Relaxed structures: Cu2ZnSnO4

Hydrostatic pressure was applied to Cu2ZnSnO4. The atoms and the lattice relaxed at each pressure.

Cu2ZnSnO4 (P4mm), unstable to distortion according to a learned potential, relaxed in r2SCAN+D3(BJ) (VASP):
{"group": "P4mm", "cell": {"a": 3.83, "c": 7.43}, "sites": [["Cu", "1b", 0.5, 0.5, 0.4873], ["Cu", "1b", 0.5, 0.5, 0.897], ["O", "2c", 0, 0.5, 0.5219], ["O", "2c", 0, 0.5, 0.9423], ["Sn", "1a", 0, 0, 0.1012], ["Zn", "1a", 0, 0, 0.5862]]}

Cu2ZnSnO4 (P4mm), unstable to distortion according to a learned potential, relaxed in PBE+D3(BJ) (VASP):
{"group": "P4mm", "cell": {"a": 3.858, "c": 7.32}, "sites": [["Cu", "1b", 0.5, 0.5, 0.477], ["Cu", "1b", 0.5, 0.5, 0.8985], ["O", "2c", 0, 0.5, 0.5159], ["O", "2c", 0, 0.5, 0.9455], ["Sn", "1a", 0, 0, 0.1108], ["Zn", "1a", 0, 0, 0.591]]}

Cu2ZnSnO4 (P4mm), at 1 GPa, relaxed in r2SCAN+D3(BJ) (VASP):
{"group": "P4mm", "cell": {"a": 3.819, "c": 7.256}, "sites": [["Cu", "1b", 0.5, 0.5, 0.4832], ["Cu", "1b", 0.5, 0.5, 0.8959], ["O", "2c", 0, 0.5, 0.5197], ["O", "2c", 0, 0.5, 0.9423], ["Sn", "1a", 0, 0, 0.1061], ["Zn", "1a", 0, 0, 0.5907]]}

Cu2ZnSnO4 (P4mm), at 1 GPa, relaxed in PBE+D3(BJ) (VASP):
{"group": "P4mm", "cell": {"a": 3.847, "c": 7.133}, "sites": [["Cu", "1b", 0.5, 0.5, 0.473], ["Cu", "1b", 0.5, 0.5, 0.897], ["O", "2c", 0, 0.5, 0.5136], ["O", "2c", 0, 0.5, 0.9451], ["Sn", "1a", 0, 0, 0.116], ["Zn", "1a", 0, 0, 0.5966]]}

Cu2ZnSnO4 (P4mm), at 2 GPa, relaxed in r2SCAN+D3(BJ) (VASP):
{"group": "P4mm", "cell": {"a": 3.808, "c": 7.112}, "sites": [["Cu", "1b", 0.5, 0.5, 0.4795], ["Cu", "1b", 0.5, 0.5, 0.8944], ["O", "2c", 0, 0.5, 0.518], ["O", "2c", 0, 0.5, 0.942], ["Sn", "1a", 0, 0, 0.1103], ["Zn", "1a", 0, 0, 0.5958]]}

Cu2ZnSnO4 (P4mm), at 2 GPa, relaxed in PBE+D3(BJ) (VASP):
{"group": "P4mm", "cell": {"a": 3.838, "c": 6.98}, "sites": [["Cu", "1b", 0.5, 0.5, 0.4698], ["Cu", "1b", 0.5, 0.5, 0.8959], ["O", "2c", 0, 0.5, 0.5116], ["O", "2c", 0, 0.5, 0.9446], ["Sn", "1a", 0, 0, 0.1203], ["Zn", "1a", 0, 0, 0.6015]]}

Cu2ZnSnO4 (P4mm), at 3 GPa, relaxed in r2SCAN+D3(BJ) (VASP):
{"group": "P4mm", "cell": {"a": 3.798, "c": 6.997}, "sites": [["Cu", "1b", 0.5, 0.5, 0.4762], ["Cu", "1b", 0.5, 0.5, 0.8932], ["O", "2c", 0, 0.5, 0.5165], ["O", "2c", 0, 0.5, 0.9414], ["Sn", "1a", 0, 0, 0.1139], ["Zn", "1a", 0, 0, 0.6007]]}

Cu2ZnSnO4 (P4mm), at 3 GPa, relaxed in PBE+D3(BJ) (VASP):
{"group": "P4mm", "cell": {"a": 3.831, "c": 6.853}, "sites": [["Cu", "1b", 0.5, 0.5, 0.4672], ["Cu", "1b", 0.5, 0.5, 0.8957], ["O", "2c", 0, 0.5, 0.5096], ["O", "2c", 0, 0.5, 0.9445], ["Sn", "1a", 0, 0, 0.124], ["Zn", "1a", 0, 0, 0.6049]]}

Cu2ZnSnO4 (P4mm), at 4 GPa, relaxed in r2SCAN+D3(BJ) (VASP):
{"group": "P4mm", "cell": {"a": 3.792, "c": 6.908}, "sites": [["Cu", "1b", 0.5, 0.5, 0.474], ["Cu", "1b", 0.5, 0.5, 0.8934], ["O", "2c", 0, 0.5, 0.5151], ["O", "2c", 0, 0.5, 0.9418], ["Sn", "1a", 0, 0, 0.1167], ["Zn", "1a", 0, 0, 0.6021]]}

Cu2ZnSnO4 (P4mm), at 4 GPa, relaxed in PBE+D3(BJ) (VASP):
{"group": "P4mm", "cell": {"a": 3.825, "c": 6.732}, "sites": [["Cu", "1b", 0.5, 0.5, 0.4644], ["Cu", "1b", 0.5, 0.5, 0.8955], ["O", "2c", 0, 0.5, 0.5075], ["O", "2c", 0, 0.5, 0.9442], ["Sn", "1a", 0, 0, 0.1278], ["Zn", "1a", 0, 0, 0.609]]}
